Relaxed structures from a DFT study of Sb on Se's site in As2Se3 (P21/c)

They can include metastable forms and reference structures, such as a clean host or a free molecule. Learned potentials proposed many of the starting structures, and made any amorphous part.

A periodic cell (As24SbSe35, charge -1), relaxed in r2SCAN+rVV10:
60
Lattice="0 9.9959 0 0.1042 0 12.0943 12.9675 0 0.0064" pbc="T T T"
As 8.1 6.786 0.089
As 3.873 6.791 0.191
As 12.419 6.768 0.177
Se 0.166 8.801 1.22
Se 4.5 8.832 1.246
Se 8.737 8.819 1.174
Se 10.561 2.021 1.424
Se 1.908 2.045 1.465
Se 6.217 2.04 1.461
Se 6.608 5.914 1.85
Se 2.316 5.933 1.887
Se 10.916 5.937 1.904
As 1.682 8.018 2.92
As 6.077 8.015 2.895
As 10.31 8.069 2.859
As 9.125 3.008 3.125
As 0.486 3.056 3.181
As 4.812 3.051 3.181
Se 4.218 0.925 4.171
Se 8.536 0.901 4.155
Se 12.841 0.933 4.17
Se 4.656 7.024 4.628
Se 8.929 7.084 4.583
Se 0.228 7 4.656
Se 10.671 3.832 4.784
Se 2.038 3.813 4.878
Se 6.382 3.809 4.859
As 2.715 1.749 5.899
As 7.033 1.74 5.876
As 11.313 1.775 5.872
As 1.653 8.229 6.238
As 6.1 8.221 6.211
As 10.365 8.347 6.168
Sb 10.911 6.009 7.206
Se 6.786 6.165 7.218
Se 2.366 6.197 7.287
Se 8.442 2.942 7.497
Se 12.774 2.905 7.496
Se 4.12 2.951 7.512
Se 4.567 9.083 7.907
Se 8.825 9.13 7.917
Se 0.174 9.071 7.962
As 8.454 6.923 8.823
As 3.982 6.98 8.928
As 12.592 6.94 9.015
As 2.72 1.935 9.24
As 7.042 1.926 9.226
As 11.366 1.928 9.232
Se 2.134 4.071 10.211
Se 6.452 4.067 10.198
Se 10.793 4.072 10.202
Se 6.862 8.012 10.601
Se 2.602 8.003 10.661
Se 11.122 7.972 10.687
Se 4.28 1.175 10.929
Se 8.603 1.191 10.919
Se 12.936 1.185 10.921
As 0.621 3.257 11.938
As 4.94 3.255 11.925
As 9.265 3.258 11.926

A periodic cell (As24SbSe35, charge +1), relaxed in r2SCAN+rVV10:
60
Lattice="0 9.9959 0 0.1042 0 12.0943 12.9675 0 0.0064" pbc="T T T"
As 3.858 6.661 0.044
As 12.462 6.716 0.204
As 8.13 6.751 0.184
Se 0.297 8.757 1.233
Se 8.754 8.841 1.15
Se 1.913 2.003 1.442
Se 6.253 1.963 1.442
Se 10.556 2.041 1.421
Se 4.112 8.725 1.385
Se 2.347 5.732 1.76
Se 6.567 5.925 1.881
Se 10.908 5.976 1.916
As 2.041 7.941 2.661
As 6.016 8.005 2.927
As 10.326 8.129 2.861
As 9.118 3.045 3.115
As 0.495 3.006 3.161
As 4.815 2.967 3.15
Se 8.551 0.937 4.131
Se 4.243 0.862 4.191
Se 12.845 0.902 4.174
Se 4.67 6.999 4.643
Se 8.898 7.182 4.589
Se 2.069 3.792 4.828
Se 6.351 3.793 4.832
Se 10.685 3.827 4.779
Se 12.795 6.793 5.137
As 2.71 1.752 5.894
As 7.057 1.763 5.871
As 11.342 1.792 5.874
As 1.508 8.203 6.221
As 6.061 8.295 6.225
As 10.233 8.489 6.233
Sb 11.15 6.148 7.116
Se 2.383 6.189 7.23
Se 6.696 6.2 7.225
Se 4.128 2.958 7.491
Se 8.452 2.997 7.47
Se 12.801 2.987 7.472
Se 4.502 9.108 7.888
Se 8.686 9.18 7.956
Se 0.317 9.18 8.054
As 3.989 6.953 8.845
As 8.192 7.031 8.919
As 12.78 7.041 9.063
As 2.739 1.954 9.235
As 7.065 1.976 9.202
As 11.376 1.996 9.209
Se 2.17 4.078 10.226
Se 6.485 4.085 10.214
Se 10.826 4.124 10.21
Se 2.611 7.955 10.623
Se 11.192 7.936 10.682
Se 6.784 7.95 10.698
Se 4.316 1.181 10.913
Se 8.661 1.21 10.858
Se 12.915 1.192 10.906
As 0.63 3.238 11.93
As 4.986 3.227 11.936
As 9.274 3.262 11.903

A periodic cell (As24SbSe35, charge +3), relaxed in r2SCAN+rVV10:
60
Lattice="0 9.9959 0 0.1042 0 12.0943 12.9675 0 0.0064" pbc="T T T"
As 3.765 6.661 0.101
As 8.046 6.805 0.097
As 12.474 6.611 0.384
Se 8.701 8.881 1.049
Se 0.233 8.722 1.302
Se 4.038 8.783 1.328
Se 10.33 2.138 1.422
Se 1.889 1.938 1.536
Se 6.38 1.929 1.548
Se 6.419 5.986 1.761
Se 2.381 5.769 1.87
Se 10.747 5.931 1.909
As 2.023 8.009 2.728
As 8.525 2.968 2.787
As 10.16 8.098 2.8
As 5.974 8.069 2.881
As 4.747 2.934 3.215
As 0.528 3.054 3.217
Se 4.284 0.806 4.248
Se 12.696 1.031 4.241
Se 8.65 1.1 4.24
Se 8.633 7.08 4.421
Se 4.647 7.07 4.614
Se 6.27 3.861 4.84
Se 0.161 6.901 4.804
Se 2.178 3.765 4.855
Se 10.701 4.123 4.972
As 2.705 1.691 5.934
As 7.041 1.879 5.943
As 11.353 2.008 6.015
As 10.167 8.166 6.004
As 1.68 8.174 6.202
As 6.029 8.349 6.227
Sb 11.565 5.876 6.691
Se 2.476 6.149 7.233
Se 6.5 6.217 7.237
Se 4.116 2.907 7.54
Se 8.415 3.138 7.507
Se 12.997 2.904 7.607
Se 0.12 8.934 7.947
Se 8.891 8.945 7.878
Se 4.445 9.158 7.905
As 8.125 6.899 8.896
As 4.041 6.986 8.859
As 7.029 2.037 9.179
As 2.815 1.895 9.332
As 11.472 1.963 9.272
As 0.279 7.01 9.348
Se 6.417 4.145 10.212
Se 10.973 4.145 10.174
Se 2.297 4.022 10.367
Se 2.407 8.018 10.577
Se 6.772 8.019 10.581
Se 11.423 7.839 10.705
Se 8.645 1.293 10.805
Se 12.941 1.134 10.995
Se 4.483 1.155 10.961
As 9.285 3.393 11.745
As 0.656 3.176 12.004
As 5.022 3.251 11.966

A periodic cell (As24SbSe35, atomic moments summing to 0.5 μB), relaxed in r2SCAN+rVV10:
60
Lattice="0 9.9959 0 0.1042 0 12.0943 12.9675 0 0.0064" pbc="T T T"
As 8.137 6.748 0.141
As 3.829 6.751 0.17
As 12.463 6.755 0.197
Se 8.776 8.818 1.147
Se 0.167 8.815 1.215
Se 4.462 8.806 1.207
Se 10.538 2.034 1.447
Se 1.922 2.033 1.463
Se 6.234 2.033 1.459
Se 2.293 5.911 1.885
Se 6.625 5.919 1.871
Se 10.927 5.943 1.901
As 1.705 8.022 2.897
As 6.048 8.035 2.875
As 10.322 8.077 2.861
As 9.117 3.058 3.146
As 0.506 3.054 3.175
As 4.821 3.051 3.174
Se 4.24 0.925 4.168
Se 8.561 0.94 4.155
Se 12.858 0.934 4.174
Se 0.273 7.016 4.631
Se 4.641 7.029 4.594
Se 8.905 7.08 4.557
Se 10.712 3.85 4.8
Se 2.065 3.814 4.863
Se 6.383 3.825 4.854
As 2.734 1.758 5.893
As 7.035 1.757 5.871
As 11.339 1.789 5.873
As 1.681 8.244 6.229
As 6.04 8.252 6.195
As 10.351 8.254 6.177
Se 6.712 6.195 7.221
Se 2.375 6.188 7.25
Sb 10.832 5.91 7.355
Se 4.136 2.965 7.505
Se 8.439 2.957 7.492
Se 12.781 2.956 7.497
Se 0.169 9.049 7.938
Se 4.536 9.085 7.921
Se 8.85 9.124 7.887
As 3.95 6.965 8.923
As 8.269 7 8.883
As 12.678 6.917 9.015
As 2.734 1.948 9.226
As 7.038 1.945 9.215
As 11.369 1.96 9.232
Se 2.14 4.07 10.216
Se 6.462 4.067 10.208
Se 10.802 4.083 10.245
Se 6.83 7.968 10.641
Se 11.178 7.921 10.66
Se 2.57 7.988 10.653
Se 4.292 1.189 10.919
Se 8.62 1.182 10.886
Se 12.934 1.189 10.913
As 0.629 3.248 11.944
As 9.239 3.237 11.935
As 4.945 3.255 11.937

A periodic cell (As24SbSe35, charge +2, atomic moments summing to 0.6 μB), relaxed in r2SCAN+rVV10:
60
Lattice="0 9.9959 0 0.1042 0 12.0943 12.9675 0 0.0064" pbc="T T T"
As 3.837 6.657 0.052
As 12.478 6.675 0.237
As 8.11 6.778 0.164
Se 8.756 8.865 1.123
Se 0.274 8.748 1.234
Se 4.099 8.74 1.367
Se 1.903 1.978 1.453
Se 6.28 1.958 1.458
Se 10.526 2.114 1.464
Se 2.362 5.742 1.787
Se 6.545 5.945 1.858
Se 10.868 5.958 1.896
As 2.049 7.966 2.657
As 10.29 8.112 2.833
As 6.007 8.027 2.913
As 9.048 3.102 3.132
As 0.522 3.027 3.168
As 4.819 2.958 3.154
Se 4.261 0.852 4.204
Se 8.609 0.992 4.185
Se 12.771 0.963 4.204
Se 8.823 7.134 4.531
Se 4.666 7.004 4.624
Se 2.102 3.783 4.835
Se 6.342 3.803 4.838
Se 10.706 3.928 4.794
Se 12.888 6.774 5.043
As 2.72 1.736 5.9
As 7.061 1.793 5.905
As 11.3 1.869 5.915
As 10.19 8.385 6.15
As 1.563 8.167 6.193
As 6.029 8.3 6.223
Sb 11.31 6.06 7.025
Se 2.391 6.16 7.24
Se 6.638 6.197 7.218
Se 4.136 2.936 7.505
Se 8.445 3.046 7.494
Se 12.783 3.068 7.498
Se 4.453 9.1 7.889
Se 8.751 9.103 7.933
Se 0.261 9.103 8.014
As 3.986 6.944 8.862
As 8.155 6.981 8.912
As 12.895 6.99 9.104
As 7.078 1.988 9.218
As 11.351 2.039 9.242
As 2.756 1.934 9.25
Se 6.473 4.09 10.229
Se 10.836 4.172 10.231
Se 2.194 4.057 10.252
Se 2.558 7.946 10.621
Se 11.254 7.884 10.657
Se 6.773 7.964 10.666
Se 4.348 1.157 10.911
Se 8.7 1.24 10.859
Se 12.883 1.18 10.909
As 0.631 3.213 11.936
As 9.26 3.31 11.91
As 4.99 3.205 11.954

A periodic cell (As24SbSe35, charge -1), relaxed in r2SCAN+rVV10:
60
Lattice="0 9.9959 0 0.1042 0 12.0943 12.9675 0 0.0064" pbc="T T T"
As 12.425 6.701 0.117
As 3.789 6.756 0.13
As 8.162 6.775 0.156
Se 0.053 8.771 1.19
Se 4.446 8.815 1.162
Se 8.835 8.839 1.179
Se 1.982 2.098 1.435
Se 6.193 2.045 1.494
Se 10.602 1.966 1.534
Se 2.261 5.909 1.819
Se 10.922 5.874 1.841
Se 6.633 5.941 1.867
As 1.648 8.03 2.847
As 6.017 8.062 2.842
As 10.4 8.021 2.85
As 4.765 3.035 3.215
As 9.187 2.981 3.246
As 0.529 3.106 3.152
Sb 0.046 0.718 4.145
Se 4.189 0.887 4.148
Se 8.54 0.888 4.262
Se 0.297 6.952 4.58
Se 4.623 7.048 4.57
Se 8.957 7.018 4.568
Se 10.732 3.74 4.919
Se 2.067 3.815 4.885
Se 6.364 3.812 4.864
As 2.569 1.665 5.814
As 7.011 1.783 5.946
As 11.383 1.684 6.006
As 1.678 8.242 6.158
As 10.347 8.219 6.189
As 6.022 8.259 6.189
Se 2.383 6.18 7.212
Se 6.668 6.197 7.229
Se 11.014 6.161 7.225
Se 4.136 2.971 7.48
Se 8.411 3.01 7.54
Se 12.795 2.966 7.567
Se 0.178 9.074 7.891
Se 4.51 9.108 7.898
Se 8.847 9.078 7.91
As 3.915 6.978 8.889
As 8.247 6.958 8.9
As 12.573 6.95 8.898
As 2.757 1.986 9.18
As 7.001 2.035 9.267
As 11.391 2 9.29
Se 2.178 4.106 10.183
Se 6.473 4.137 10.302
Se 10.779 4.11 10.307
Se 2.502 7.981 10.613
Se 6.86 7.982 10.63
Se 11.154 7.97 10.607
Se 4.303 1.219 10.901
Se 8.585 1.217 10.935
Se 12.957 1.226 10.962
As 0.691 3.296 11.941
As 9.276 3.23 12.018
As 4.907 3.266 11.974

A periodic cell (As24SbSe35, charge +1), relaxed in r2SCAN+rVV10:
60
Lattice="0 9.9959 0 0.1042 0 12.0943 12.9675 0 0.0064" pbc="T T T"
As 3.782 6.711 0.144
As 8.143 6.769 0.131
As 12.488 6.896 0.14
Se 4.487 8.75 1.187
Se 8.686 8.82 1.228
Se 0.215 8.936 1.169
Se 1.584 2.306 1.306
Se 10.648 1.917 1.53
Se 6.242 1.98 1.516
Se 6.64 5.847 1.836
Se 10.953 6.04 1.843
Se 2.232 5.924 1.853
As 12.609 3.139 2.536
As 6.032 7.942 2.869
As 1.741 8.061 2.853
As 10.305 8.114 2.876
As 4.87 2.942 3.27
As 8.971 2.985 3.268
Se 4.458 0.775 4.238
Se 8.588 0.816 4.233
Sb 0.261 1.202 4.246
Se 0.286 7.046 4.536
Se 4.636 6.902 4.587
Se 8.964 7.065 4.605
Se 6.559 3.722 4.86
Se 10.537 3.876 4.86
Se 1.798 3.176 4.991
As 7.08 1.656 5.993
As 11.213 1.824 5.957
As 3.065 1.458 6.102
As 6.048 8.139 6.171
As 1.735 8.174 6.15
As 10.379 8.264 6.215
Se 2.316 6.091 7.173
Se 6.771 6.119 7.235
Se 11.044 6.209 7.241
Se 4.394 2.923 7.522
Se 12.655 2.935 7.533
Se 8.428 2.921 7.613
Se 4.545 8.968 7.9
Se 0.268 9.093 7.876
Se 8.843 9.098 7.922
As 3.89 6.851 8.862
As 8.284 6.973 8.918
As 12.605 7.002 8.915
As 2.881 1.974 9.22
As 11.211 1.952 9.207
As 7.052 1.901 9.349
Se 2.355 4.144 10.079
Se 10.627 4.114 10.163
Se 6.532 4.049 10.337
Se 2.537 7.939 10.59
Se 6.823 7.954 10.615
Se 11.194 8.08 10.602
Se 12.919 1.316 10.792
Se 4.285 1.184 11.016
Se 8.645 1.181 11.049
As 0.588 3.465 11.592
As 4.956 3.251 12.028
As 9.269 3.314 11.956

A periodic cell (As24SbSe35, charge +3), relaxed in r2SCAN+rVV10:
60
Lattice="0 9.9959 0 0.1042 0 12.0943 12.9675 0 0.0064" pbc="T T T"
As 8.029 6.719 0.183
As 3.799 6.761 0.167
As 12.409 6.951 0.236
Se 4.451 8.82 1.201
Se 8.701 8.756 1.211
Se 2.249 2.123 1.29
Se 0.378 9.057 1.328
Se 6.23 2.041 1.467
Se 10.675 1.719 1.564
Se 2.271 5.947 1.899
Se 6.532 5.881 1.905
Se 10.982 5.965 1.894
As 0.638 2.922 2.936
As 5.972 8.007 2.909
As 10.192 7.968 2.929
As 1.939 8.025 3.025
As 9.206 2.854 3.129
As 4.887 3.135 3.209
Sb 12.196 0.576 3.328
Se 8.519 0.816 4.213
Se 4.401 0.96 4.171
Se 4.555 6.995 4.632
Se 0.318 7.174 4.62
Se 10.911 3.652 4.735
Se 8.875 6.985 4.689
Se 1.912 3.628 4.829
Se 6.569 3.852 4.803
As 2.852 1.689 5.886
As 7.011 1.755 5.858
As 5.977 8.219 6.229
As 10.318 8.234 6.241
As 1.679 8.33 6.313
As 10.756 1.964 6.376
Se 2.26 6.215 7.248
Se 6.649 6.168 7.271
Se 11.011 6.189 7.266
Se 4.216 3.031 7.406
Se 8.577 3.009 7.435
Se 12.528 2.984 7.611
Se 0.11 9.134 7.988
Se 4.481 9.05 7.953
Se 8.797 9.08 7.958
As 3.854 6.927 8.928
As 8.21 6.958 8.942
As 12.549 6.998 8.973
As 2.882 1.992 9.149
As 7.133 1.79 9.203
As 11.332 1.951 9.483
Se 2.321 4.135 10.079
Se 6.833 4.029 10.266
Se 10.675 4.137 10.306
Se 6.776 7.941 10.651
Se 2.497 7.976 10.666
Se 11.089 8.028 10.699
Se 4.561 1.202 10.755
Se 0.138 1.307 10.947
Se 8.599 1.148 10.981
As 8.843 3.46 11.709
As 4.997 3.225 11.941
As 0.879 3.381 11.881

A periodic cell (As24SbSe35, atomic moments summing to 0.5 μB), relaxed in r2SCAN+rVV10:
60
Lattice="0 9.9959 0 0.1042 0 12.0943 12.9675 0 0.0064" pbc="T T T"
As 3.799 6.757 0.123
As 8.13 6.765 0.146
As 12.438 6.755 0.134
Se 0.137 8.803 1.186
Se 4.432 8.813 1.175
Se 8.789 8.82 1.188
Se 1.968 2.095 1.431
Se 10.585 2.017 1.518
Se 6.213 2.053 1.48
Se 2.282 5.895 1.818
Se 6.608 5.941 1.865
Se 10.929 5.925 1.86
As 1.694 7.996 2.861
As 10.332 8.03 2.878
As 6.003 8.056 2.854
As 0.503 3.077 3.137
As 9.17 3.035 3.235
As 4.81 3.058 3.198
Sb 12.966 0.707 4.194
Se 4.212 0.925 4.164
Se 8.568 0.917 4.229
Se 0.297 6.944 4.573
Se 4.611 7.027 4.575
Se 8.925 7.016 4.592
Se 2.011 3.819 4.874
Se 6.375 3.812 4.88
Se 10.734 3.781 4.904
As 2.707 1.758 5.881
As 7.042 1.77 5.936
As 11.305 1.735 6.041
As 1.689 8.194 6.171
As 6.008 8.246 6.189
As 10.329 8.216 6.209
Se 2.365 6.155 7.231
Se 6.668 6.191 7.228
Se 11.004 6.165 7.247
Se 4.126 2.954 7.504
Se 8.412 3.007 7.544
Se 12.788 2.945 7.566
Se 0.191 9.078 7.883
Se 4.484 9.086 7.895
Se 8.831 9.086 7.921
As 3.92 6.964 8.9
As 8.233 6.962 8.905
As 12.561 6.97 8.912
As 2.718 1.963 9.232
As 7.034 1.984 9.27
As 11.377 1.978 9.294
Se 2.158 4.105 10.182
Se 6.468 4.1 10.267
Se 10.77 4.095 10.292
Se 2.502 7.977 10.611
Se 6.834 7.981 10.628
Se 11.152 7.997 10.625
Se 4.291 1.214 10.917
Se 8.605 1.202 10.949
Se 12.952 1.223 10.964
As 0.669 3.298 11.941
As 9.268 3.245 12.005
As 4.92 3.271 11.964

A periodic cell (As24SbSe35, charge +2, atomic moments summing to 0.7 μB), relaxed in r2SCAN+rVV10:
60
Lattice="0 9.9959 0 0.1042 0 12.0943 12.9675 0 0.0064" pbc="T T T"
As 8.133 6.77 0.142
As 12.48 6.912 0.148
As 3.785 6.714 0.152
Se 4.46 8.755 1.208
Se 8.687 8.823 1.23
Se 0.191 8.947 1.223
Se 1.591 2.39 1.345
Se 10.646 1.913 1.508
Se 6.264 1.964 1.503
Se 6.624 5.849 1.842
Se 10.939 6.025 1.831
Se 2.235 5.905 1.862
As 12.53 3.133 2.557
As 6.02 7.94 2.876
As 1.733 8.026 2.866
As 10.309 8.102 2.87
As 4.911 2.942 3.261
As 8.977 2.996 3.259
Se 4.451 0.778 4.226
Se 8.633 0.835 4.246
Sb 0.261 1.174 4.213
Se 4.62 6.901 4.59
Se 0.286 7.022 4.558
Se 8.966 7.062 4.609
Se 10.616 3.896 4.834
Se 1.794 3.151 4.884
Se 6.595 3.746 4.85
As 7.091 1.668 5.976
As 11.241 1.878 5.98
As 3.057 1.47 6.079
As 6.033 8.137 6.173
As 1.741 8.176 6.156
As 10.378 8.266 6.217
Se 2.329 6.105 7.185
Se 6.731 6.12 7.257
Se 11.045 6.215 7.25
Se 4.36 2.928 7.514
Se 12.702 2.981 7.549
Se 8.453 2.929 7.59
Se 4.531 8.98 7.9
Se 0.28 9.094 7.881
Se 8.829 9.081 7.92
As 3.898 6.871 8.884
As 8.26 6.966 8.929
As 12.607 7.016 8.924
As 2.866 1.971 9.227
As 11.268 1.967 9.219
As 7.084 1.902 9.333
Se 2.368 4.151 10.082
Se 10.663 4.123 10.172
Se 6.572 4.054 10.325
Se 2.532 7.95 10.611
Se 6.816 7.961 10.632
Se 11.194 8.089 10.617
Se 12.952 1.316 10.821
Se 4.301 1.167 10.99
Se 8.705 1.172 11.004
As 0.595 3.489 11.58
As 9.252 3.325 11.927
As 4.99 3.225 12.004

A periodic cell (As24SbSe35, charge -1), relaxed in r2SCAN+rVV10:
60
Lattice="0 9.9959 0 0.1042 0 12.0943 12.9675 0 0.0064" pbc="T T T"
As 3.837 6.763 0.109
As 8.155 6.772 0.128
As 12.432 6.768 0.11
Se 0.096 8.823 1.115
Se 4.541 8.799 1.144
Se 8.807 8.787 1.199
Se 6.226 2.047 1.479
Se 10.555 2.035 1.476
Se 1.908 2.066 1.498
Se 10.939 5.879 1.833
Se 2.29 5.972 1.813
Se 6.637 5.901 1.854
As 1.618 8.039 2.837
As 6.057 8.018 2.849
As 10.463 7.996 2.888
As 9.131 3.027 3.194
As 0.484 3.08 3.226
As 4.817 3.062 3.198
Se 4.235 0.927 4.176
Se 8.548 0.904 4.186
Se 12.896 0.905 4.202
Sb 13.003 6.768 4.573
Se 4.606 7.05 4.563
Se 9.002 7.024 4.583
Se 2.005 3.836 4.93
Se 6.387 3.817 4.875
Se 10.694 3.76 4.892
As 2.738 1.722 5.91
As 11.381 1.699 5.921
As 7.044 1.754 5.909
As 1.614 8.226 6.183
As 6.044 8.248 6.156
As 10.463 8.185 6.173
Se 6.689 6.2 7.21
Se 11.009 6.135 7.288
Se 2.376 6.239 7.256
Se 12.778 2.934 7.524
Se 4.136 2.967 7.513
Se 8.452 2.959 7.522
Se 4.563 9.123 7.883
Se 8.847 9.093 7.872
Se 0.153 9.097 7.954
As 3.986 7.014 8.897
As 8.258 6.997 8.882
As 12.559 6.98 8.945
As 7.048 1.945 9.245
As 2.738 1.962 9.239
As 11.374 1.945 9.257
Se 2.157 4.091 10.23
Se 6.476 4.079 10.23
Se 10.768 4.073 10.23
Se 2.553 7.999 10.611
Se 6.847 7.987 10.616
Se 11.103 7.976 10.626
Se 4.292 1.193 10.933
Se 8.604 1.173 10.935
Se 12.948 1.209 10.94
As 4.945 3.262 11.945
As 9.252 3.24 11.952
As 0.64 3.274 11.959

A periodic cell (As24SbSe35, charge +1), relaxed in r2SCAN+rVV10:
60
Lattice="0 9.9959 0 0.1042 0 12.0943 12.9675 0 0.0064" pbc="T T T"
As 12.474 6.71 0.148
As 8.2 6.76 0.136
As 3.966 6.864 0.059
Se 0.187 8.719 1.225
Se 8.906 8.795 1.19
Se 4.493 8.903 1.188
Se 10.533 1.935 1.499
Se 1.823 2.075 1.479
Se 6.128 2.086 1.522
Se 2.444 5.842 1.674
Se 10.909 5.795 1.806
Se 6.639 5.965 1.834
As 1.835 7.849 2.786
As 6.09 8.098 2.826
As 10.393 7.898 2.874
As 0.276 3.014 3.075
As 9.102 2.955 3.195
As 4.858 3.28 3.206
Se 8.483 0.859 4.215
Se 3.94 1.271 4.239
Se 12.954 0.957 4.282
Se 1.921 4.25 4.568
Sb 0.281 6.504 4.603
Se 8.937 6.94 4.57
Se 4.689 7.095 4.553
Se 10.63 3.747 4.901
Se 6.465 3.867 4.895
As 11.318 1.703 5.946
As 6.997 1.769 5.922
As 2.575 2.142 6.017
As 1.777 8.138 6.209
As 10.384 8.109 6.179
As 6.102 8.278 6.173
Se 6.717 6.216 7.236
Se 2.554 6.133 7.253
Se 10.992 6.075 7.297
Se 8.423 2.917 7.558
Se 12.662 2.953 7.565
Se 4.109 3.119 7.575
Se 0.216 8.977 7.883
Se 8.946 9.045 7.891
Se 4.578 9.127 7.869
As 12.6 6.887 8.925
As 4.09 7.025 8.923
As 8.294 6.954 8.917
As 7.007 1.942 9.287
As 11.305 1.877 9.286
As 2.647 2.044 9.265
Se 10.724 4.008 10.262
Se 2.039 4.141 10.261
Se 6.477 4.086 10.267
Se 11.207 7.93 10.628
Se 2.596 8.009 10.578
Se 6.931 8.022 10.623
Se 12.931 1.136 10.922
Se 4.214 1.233 10.921
Se 8.556 1.125 10.964
As 0.518 3.235 11.926
As 4.892 3.293 11.945
As 9.23 3.183 11.99

A periodic cell (As24SbSe35, charge +3), relaxed in r2SCAN+rVV10:
60
Lattice="0 9.9959 0 0.1042 0 12.0943 12.9675 0 0.0064" pbc="T T T"
As 8.123 6.764 0.169
As 12.521 6.769 0.253
Se 0.351 8.839 1.214
Se 8.78 8.838 1.186
Se 4.116 8.735 1.325
Se 6.312 1.873 1.42
Se 1.897 2.023 1.386
Se 10.603 2.056 1.459
Se 2.344 5.757 1.73
Se 6.559 5.912 1.838
Se 11.037 5.979 1.996
As 2.094 7.988 2.642
As 6.016 7.999 2.867
As 10.338 8.115 2.874
As 4.888 2.908 3.116
As 0.508 3.02 3.083
As 9.075 2.995 3.098
Se 4.256 0.833 4.207
Se 8.619 0.902 4.192
Se 12.817 0.973 4.167
Se 2.241 3.793 4.638
Se 4.681 6.99 4.589
Se 8.929 7.099 4.604
Se 6.392 3.765 4.81
Se 10.519 3.88 4.879
Sb 12.934 5.641 5.735
As 2.742 1.779 5.887
As 7.079 1.759 5.906
As 11.343 1.847 5.881
As 1.245 8.283 6.001
As 6.029 8.266 6.19
As 10.283 8.35 6.209
Se 2.291 6.327 6.961
Se 6.64 6.198 7.243
Se 12.81 3.104 7.446
Se 10.955 6.314 7.426
Se 4.163 3.005 7.459
Se 8.457 3.012 7.493
Se 4.412 9.099 7.831
Se 8.789 9.11 7.948
Se 0.194 9.214 7.968
As 3.868 7.024 8.824
As 8.15 6.982 8.945
As 12.651 7.164 9.105
As 2.768 2.011 9.204
As 7.125 1.955 9.232
As 11.303 2.105 9.252
Se 2.217 4.131 10.214
Se 6.534 4.053 10.247
Se 10.834 4.224 10.272
Se 2.502 7.98 10.573
Se 6.788 8.002 10.696
Se 8.814 1.227 10.836
Se 12.906 1.26 10.848
Se 11.199 8.05 10.792
Se 4.316 1.18 10.873
As 0.631 3.298 11.882
As 5.03 3.182 11.955
As 9.309 3.287 11.95
As 3.911 6.641 12.089

A periodic cell (As24SbSe35, charge +3, atomic moments summing to 1.1 μB), relaxed in r2SCAN+rVV10:
60
Lattice="0 9.9959 0 0.1042 0 12.0943 12.9675 0 0.0064" pbc="T T T"
As 3.737 6.691 0.13
As 12.387 6.742 0.196
As 8.059 6.813 0.175
Se 8.694 8.879 1.192
Se 1.919 1.965 1.341
Se 0.163 8.758 1.284
Se 6.334 1.9 1.413
Se 10.639 2.019 1.419
Se 3.954 8.75 1.45
Se 2.19 5.709 1.751
Se 6.482 5.985 1.848
Se 10.799 5.936 1.86
As 1.793 7.836 2.787
As 5.888 8.065 2.885
As 10.242 8.065 2.858
As 0.468 2.911 2.994
As 4.964 2.983 3.104
As 9.162 3.009 3.074
Se 4.226 0.948 4.221
Se 8.684 0.933 4.188
Se 12.937 0.903 4.2
Se 2.224 3.856 4.522
Se 4.606 6.978 4.623
Se 8.834 7.083 4.606
Se 6.483 3.814 4.789
Se 10.684 3.852 4.82
Sb 0.2 5.555 5.513
As 7.131 1.795 5.882
As 11.444 1.839 5.888
As 2.745 1.894 5.913
As 5.966 8.236 6.196
As 10.238 8.345 6.165
As 1.901 8.384 6.366
Se 2.24 6.194 7.224
Se 6.564 6.214 7.3
Se 10.997 6.329 7.29
Se 12.859 3.171 7.402
Se 4.204 3.047 7.479
Se 8.507 3.051 7.465
Se 4.196 9.058 7.799
Se 8.759 9.129 7.919
Se 0.255 9.197 7.94
As 8.148 7.016 8.956
As 12.614 7.117 9.009
As 4.037 7.01 9.053
As 2.8 2.013 9.204
As 7.178 1.986 9.197
As 11.341 2.087 9.238
Se 2.245 4.122 10.225
Se 6.579 4.065 10.249
Se 10.866 4.217 10.237
Se 2.479 7.953 10.648
Se 11.144 8.046 10.698
Se 6.743 8.053 10.66
Se 8.88 1.222 10.778
Se 12.941 1.233 10.82
Se 4.364 1.167 10.855
As 5.048 3.183 11.933
As 0.65 3.273 11.862
As 9.349 3.281 11.919

A periodic cell (As24SbSe35, atomic moments summing to 0.5 μB), relaxed in r2SCAN+rVV10:
60
Lattice="0 9.9959 0 0.1042 0 12.0943 12.9675 0 0.0064" pbc="T T T"
As 8.154 6.747 0.145
As 12.43 6.738 0.117
As 3.869 6.778 0.109
Se 0.086 8.793 1.128
Se 4.526 8.823 1.15
Se 8.836 8.79 1.183
Se 1.912 2.031 1.473
Se 6.223 2.047 1.486
Se 10.55 2.002 1.474
Se 10.91 5.843 1.826
Se 2.317 5.952 1.805
Se 6.628 5.925 1.87
As 1.688 8.043 2.792
As 10.386 7.949 2.876
As 6.043 8.048 2.86
As 0.456 3.016 3.165
As 9.134 3.007 3.19
As 4.83 3.084 3.2
Se 8.546 0.887 4.187
Se 12.893 0.891 4.207
Se 4.177 0.971 4.183
Sb 0.083 6.81 4.569
Se 8.948 6.985 4.589
Se 4.605 7.067 4.573
Se 1.979 3.888 4.835
Se 6.407 3.824 4.874
Se 10.696 3.768 4.877
As 11.367 1.717 5.918
As 2.697 1.823 5.914
As 7.047 1.757 5.903
As 10.379 8.155 6.205
As 1.662 8.259 6.234
As 6.031 8.257 6.178
Se 2.393 6.218 7.235
Se 6.683 6.197 7.216
Se 10.988 6.104 7.29
Se 12.767 2.944 7.519
Se 4.123 3.004 7.514
Se 8.459 2.953 7.518
Se 4.563 9.111 7.919
Se 8.876 9.059 7.909
Se 0.134 9.072 7.958
As 8.249 6.947 8.902
As 12.551 6.945 8.94
As 3.984 6.994 8.9
As 2.727 1.973 9.238
As 7.044 1.951 9.239
As 11.371 1.939 9.252
Se 2.143 4.089 10.239
Se 6.483 4.075 10.237
Se 10.774 4.061 10.238
Se 11.109 7.947 10.629
Se 2.553 7.981 10.611
Se 6.862 7.975 10.621
Se 4.296 1.207 10.918
Se 8.6 1.173 10.928
Se 12.951 1.194 10.923
As 9.26 3.229 11.958
As 0.626 3.254 11.953
As 4.945 3.267 11.953
